Relaxed structures: CdZnSn2O6

In CdZnSn2O6, every Sn atom was replaced by Si or Ge. Each began in the structure of CdZnSn2O6, and the atoms and the lattice relaxed within its symmetry.

CdZnGe2O6 (R3), held on the lattice of CdZnSn2O6, relaxed in PBEsol (Quantum ESPRESSO):
{"group": "R3", "cell": {"a": 5.409, "c": 14.387}, "sites": [["Cd", "3a", 0, 0, 0.3718], ["Ge", "3a", 0, 0, 0.1606], ["Ge", "3a", 0, 0, 0.8399], ["O", "9b", 0.009, 0.6182, 0.4338], ["O", "9b", 0.0347, 0.3465, 0.9098], ["Zn", "3a", 0, 0, 0.5971]]}
